Relaxed structures: Ba2HgB2O6

Hydrostatic pressure was applied to Ba2HgB2O6. The atoms and the lattice relaxed at each pressure.

Ba2HgB2O6 (R-3m), unstable to distortion according to a learned potential, relaxed in PBE (GPAW):
{"group": "R-3m", "cell": {"a": 5.513, "c": 18.375}, "sites": [["B", "6c", 0, 0, 0.4191], ["Ba", "6c", 0, 0, 0.2171], ["Hg", "3a", 0, 0, 0], ["O", "18h", 0.0409, 0.5205, 0.2455]]}

Ba2HgB2O6 (R-3m), at 2.5 GPa, relaxed in PBE (GPAW):
{"group": "R-3m", "cell": {"a": 5.488, "c": 17.941}, "sites": [["B", "6c", 0, 0, 0.4195], ["Ba", "6c", 0, 0, 0.2181], ["Hg", "3a", 0, 0, 0], ["O", "18h", 0.0404, 0.5202, 0.2453]]}

Ba2HgB2O6 (R-3m), at 5 GPa, relaxed in PBE (GPAW):
{"group": "R-3m", "cell": {"a": 5.467, "c": 17.565}, "sites": [["B", "6c", 0, 0, 0.4199], ["Ba", "6c", 0, 0, 0.2192], ["Hg", "3a", 0, 0, 0], ["O", "18h", 0.04, 0.52, 0.245]]}

Ba2HgB2O6 (R-3m), at 7.5 GPa, relaxed in PBE (GPAW):
{"group": "R-3m", "cell": {"a": 5.449, "c": 17.232}, "sites": [["B", "6c", 0, 0, 0.4202], ["Ba", "6c", 0, 0, 0.2204], ["Hg", "3a", 0, 0, 0], ["O", "18h", 0.0398, 0.5199, 0.2448]]}
